Relaxed structures: Si4CGe3

In Si4CGe3, one Ge atom in 12 (site 1 of 2) was replaced by P, As or Sn. All runs used one cell of 32 atoms, in which the atoms and the lattice relaxed.

P substituting for Ge (site 1 of 2) in Si4CGe3 (P-4m2), 1 in 12, relaxed in r2SCAN:
32
Lattice="0 7.4012 0 7.389 0 0 3.6945 -3.7006 -10.4897" pbc="T T T"
Ge 7.423 -3.696 -10.479
Ge 11.049 -3.696 -10.479
Ge 7.423 -0.004 -10.479
Ge 11.049 -0.004 -10.479
Si 3.695 1.85 -9.055
Si 7.388 1.85 -9.055
Si 3.655 -1.85 -9.027
Si 7.429 -1.85 -9.027
Ge 5.542 -1.85 -7.616
P 9.236 -1.85 -7.617
Ge 5.542 1.85 -7.621
Ge 9.236 1.85 -7.641
Si 5.542 -0.005 -6.19
Si 9.236 -0.017 -6.206
Si 5.542 3.706 -6.19
Si 9.236 3.718 -6.206
C 3.656 -0.038 -5.269
C 7.428 -0.038 -5.269
C 3.656 3.739 -5.269
C 7.428 3.739 -5.269
Si 3.658 1.85 -4.322
Si 7.426 1.85 -4.322
Si 3.661 5.551 -4.281
Si 7.423 5.551 -4.281
Ge 5.542 1.85 -2.922
Ge 5.542 5.551 -2.891
Ge 1.847 1.85 -2.841
Ge 1.847 5.551 -2.788
Si 5.542 0.005 -1.475
Si 5.542 3.695 -1.475
Si 1.847 0.028 -1.387
Si 1.847 3.673 -1.387

P substituting for Ge (site 1 of 2) in Si4CGe3 (P-4m2), 1 in 12, relaxed in PBEsol:
32
Lattice="0 7.3875 0 7.3735 0 0 3.6867 -3.6937 -10.4595" pbc="T T T"
Ge 7.412 -3.687 -10.447
Ge 11.022 -3.687 -10.447
Ge 7.412 -0.007 -10.447
Ge 11.022 -0.007 -10.447
Si 3.642 -1.847 -8.989
Si 7.418 -1.847 -8.989
Si 3.69 1.847 -9.024
Si 7.37 1.847 -9.024
Ge 5.53 -1.847 -7.58
P 9.217 -1.847 -7.579
Ge 5.53 1.847 -7.582
Ge 9.217 1.847 -7.61
Si 9.217 -0.017 -6.173
Si 9.217 3.711 -6.173
Si 5.53 -0.007 -6.147
Si 5.53 3.7 -6.147
C 3.648 -0.038 -5.255
C 7.412 -0.038 -5.255
C 3.648 3.732 -5.255
C 7.412 3.732 -5.255
Si 3.646 1.847 -4.338
Si 7.414 1.847 -4.338
Si 3.649 5.541 -4.286
Si 7.411 5.541 -4.286
Ge 5.53 1.847 -2.937
Ge 5.53 5.541 -2.896
Ge 1.843 1.847 -2.846
Ge 1.843 5.541 -2.781
Si 5.53 0.008 -1.483
Si 5.53 3.686 -1.483
Si 1.843 0.033 -1.384
Si 1.843 3.661 -1.384

As substituting for Ge (site 1 of 2) in Si4CGe3 (P-4m2), 1 in 12, relaxed in r2SCAN:
32
Lattice="0 7.4124 0 7.4116 0 0 3.7058 -3.7062 -10.5365" pbc="T T T"
Si 3.726 -1.853 -9.117
Si 7.391 -1.853 -9.117
Si 3.71 1.853 -9.093
Si 7.407 1.853 -9.093
As 9.265 -1.853 -7.665
Ge 5.559 1.853 -7.657
Ge 9.265 1.853 -7.681
Ge 5.559 -1.853 -7.645
Si 5.559 0.001 -6.216
Si 9.265 0.032 -6.196
Si 5.559 3.705 -6.216
Si 9.265 3.675 -6.196
C 3.679 -0.021 -5.278
C 7.438 -0.021 -5.278
C 3.679 3.728 -5.278
C 7.438 3.728 -5.278
Si 3.679 1.853 -4.318
Si 7.438 1.853 -4.318
Si 3.688 5.559 -4.3
Si 7.43 5.559 -4.3
Ge 1.853 1.853 -2.85
Ge 5.559 1.853 -2.909
Ge 5.559 5.559 -2.891
Ge 1.853 5.559 -2.836
Si 5.559 0.003 -1.468
Si 5.559 3.704 -1.468
Si 1.853 0.009 -1.416
Si 1.853 3.697 -1.416
Ge 3.725 3.717 -0.003
Ge 7.392 3.717 -0.003
Ge 3.725 7.402 -0.003
Ge 7.392 7.402 -0.003

As substituting for Ge (site 1 of 2) in Si4CGe3 (P-4m2), 1 in 12, relaxed in PBEsol:
32
Lattice="0 7.3994 0 7.3953 0 0 3.6977 -3.6997 -10.5076" pbc="T T T"
Si 3.719 -1.85 -9.085
Si 7.374 -1.85 -9.085
Si 3.704 1.85 -9.062
Si 7.389 1.85 -9.062
Ge 5.547 -1.85 -7.607
As 9.244 -1.85 -7.632
Ge 5.547 1.85 -7.621
Ge 9.244 1.85 -7.649
Si 5.547 0.002 -6.175
Si 9.244 0.031 -6.161
Si 5.547 3.698 -6.175
Si 9.244 3.668 -6.161
C 3.673 -0.021 -5.264
C 7.42 -0.021 -5.264
C 3.673 3.721 -5.264
C 7.42 3.721 -5.264
Si 3.67 1.85 -4.332
Si 7.423 1.85 -4.332
Si 3.679 5.55 -4.308
Si 7.414 5.55 -4.308
Ge 1.849 1.85 -2.855
Ge 5.547 1.85 -2.918
Ge 5.547 5.55 -2.895
Ge 1.849 5.55 -2.837
Si 5.547 0.004 -1.473
Si 5.547 3.695 -1.473
Si 1.849 0.011 -1.417
Si 1.849 3.689 -1.417
Ge 3.719 3.71 -0.003
Ge 7.374 3.71 -0.003
Ge 3.719 7.389 -0.003
Ge 7.374 7.389 -0.003

Sn substituting for Ge (site 1 of 2) in Si4CGe3 (P-4m2), 1 in 12, relaxed in r2SCAN:
32
Lattice="0 7.4344 0 7.4447 0 0 3.7224 -3.7172 -10.651" pbc="T T T"
Si 3.838 -1.859 -9.306
Si 7.329 -1.859 -9.306
Si 3.724 1.859 -9.186
Si 7.443 1.859 -9.186
Sn 9.306 -1.859 -7.816
Ge 5.584 1.859 -7.76
Ge 5.584 -1.859 -7.746
Ge 9.306 1.859 -7.746
Si 5.584 0.015 -6.304
Si 5.584 3.702 -6.304
Si 9.306 0.06 -6.238
Si 9.306 3.657 -6.238
C 3.747 0.025 -5.293
C 7.42 0.025 -5.293
C 3.747 3.692 -5.293
C 7.42 3.692 -5.293
Si 3.745 1.859 -4.302
Si 7.422 1.859 -4.302
Si 3.74 5.576 -4.338
Si 7.427 5.576 -4.338
Ge 1.861 1.859 -2.889
Ge 1.861 5.576 -2.949
Ge 5.584 5.576 -2.877
Ge 5.584 1.859 -2.844
Si 1.861 -0.033 -1.495
Si 1.861 3.75 -1.495
Si 5.584 -0.006 -1.431
Si 5.584 3.724 -1.431
Ge 0.026 3.751 -0.028
Ge 3.696 3.751 -0.028
Ge 0.026 7.401 -0.028
Ge 3.696 7.401 -0.028

Sn substituting for Ge (site 1 of 2) in Si4CGe3 (P-4m2), 1 in 12, relaxed in PBEsol:
32
Lattice="0 7.3951 0 7.4292 0 0 3.7146 -3.6976 -10.6429" pbc="T T T"
Si 3.841 -1.849 -9.293
Si 7.303 -1.849 -9.293
Si 3.719 1.849 -9.167
Si 7.424 1.849 -9.167
Sn 9.286 -1.849 -7.804
Ge 5.572 -1.849 -7.716
Ge 5.572 1.849 -7.737
Ge 9.286 1.849 -7.734
Si 5.572 0.017 -6.268
Si 5.572 3.681 -6.268
Si 9.286 0.062 -6.195
Si 9.286 3.635 -6.195
C 3.74 0.025 -5.29
C 7.403 0.025 -5.29
C 3.74 3.673 -5.29
C 7.403 3.673 -5.29
Si 3.737 5.546 -4.364
Si 7.407 5.546 -4.364
Si 3.737 1.849 -4.323
Si 7.407 1.849 -4.323
Ge 1.857 5.546 -2.974
Ge 1.857 1.849 -2.902
Ge 5.572 1.849 -2.856
Ge 5.572 5.546 -2.89
Si 1.857 -0.037 -1.507
Si 1.857 3.734 -1.507
Si 5.572 -0.007 -1.435
Si 5.572 3.705 -1.435
Ge 0.029 3.735 -0.031
Ge 3.686 3.735 -0.031
Ge 0.029 7.357 -0.031
Ge 3.686 7.357 -0.031
